Tetragonal Zr3Ni4As2Sb2 from first principles

This crystal was built from Zr3Ni4Bi2Sb2 (I-42m) by replacing Bi by As.

We optimised the atoms and lattice with plane-wave HSE06 in VASP, keeping the symmetry. For comparison we relaxed it with r2SCAN (VASP).

Computing times, on virtual CPUs of a shared AMD EPYC server
Method | k-points | One run
HSE06 (VASP) | 3×3×3 | not given
r2SCAN (VASP) | 6×6×6 | not given
mBJ (VASP) | 6×6×6 | not given
r2SCAN0 (VASP) | 3×3×3 | not given
PBEsol+DMFT (w2dynamics) | 6×6×6 | 10 min on 8 CPUs
One run is the wall time to compute the 11-atom cell from scratch, at fixed geometry with those k-points, plus any analysis of its bands, orbitals and charges, which differs between methods. Semilocal runs correct the energies, forces and stresses of HSE06 (VASP) for a coarse k-mesh, and a single run's time leaves them out. DMFT's k-points and times are for primitive cells, which can have fewer atoms, and one run covers its bands and all the iterations of its loop.

The properties listed below are for a state with no moment on Ni. Spin-orbit coupling is left out of the properties listed below, though the crystal holds Sb. The HSE06 k-mesh is coarse, which can put its gap about 0.05 eV off.

The crystal is tetragonal (I-42m). Its primitive cell in JSON:
{"lattice_angstrom": [[-2.9857, 2.9857, 5.7174], [2.9857, -2.9857, 5.7174], [2.9857, 2.9857, -5.7174]], "species": ["Ni", "Ni", "Ni", "Ni", "Zr", "Zr", "Zr", "Sb", "Sb", "As", "As"], "fractional": [[0.8764, 0.3666, 0.0], [0.6334, 0.6334, 0.5098], [0.3666, 0.8764, 0.0], [0.1236, 0.1236, 0.4902], [0.0, 0.0, 0.0], [0.25, 0.75, 0.5], [0.75, 0.25, 0.5], [0.2641, 0.2641, 0.0], [0.7359, 0.7359, 0.0], [0.0, 0.5, 0.5], [0.5, 0.0, 0.5]]}

At 0 K, the machine-learned potential SevenNet-0 finds no imaginary vibration at the zone centre.

Property | Method and value
Band gap (eV) | HSE06 gives 0.75, r2SCAN gives 0.58
Formation energy (eV/atom) | HSE06 gives −0.825, r2SCAN gives −0.751
Volume per atom (Å³) | HSE06 gives 18.53, r2SCAN gives 18.77

In HSE06 the gap is indirect. r2SCAN0 typically makes a semiconductor's gap 0.7 eV too wide. The hybrid r2SCAN0 in the program VASP disagrees on the band gap, giving 1.39 eV. GAM in the program VASP disagrees on the formation energy, giving −0.315 eV/atom. Dynamical mean-field theory (PBEsol+DMFT in w2dynamics; U = 8.5 eV and J = 0.93 eV on Ni d; a static U of 2 eV on As p and 2 eV on Sb p) describes the paramagnet at 600 K. Such results depend on U and J, and a gap is typically 0.6 eV off. The paramagnet is an insulator, whose states are 52% Ni d just below the gap and 30% just above. It has a gap of about 0.4 eV and no large unscreened d moment.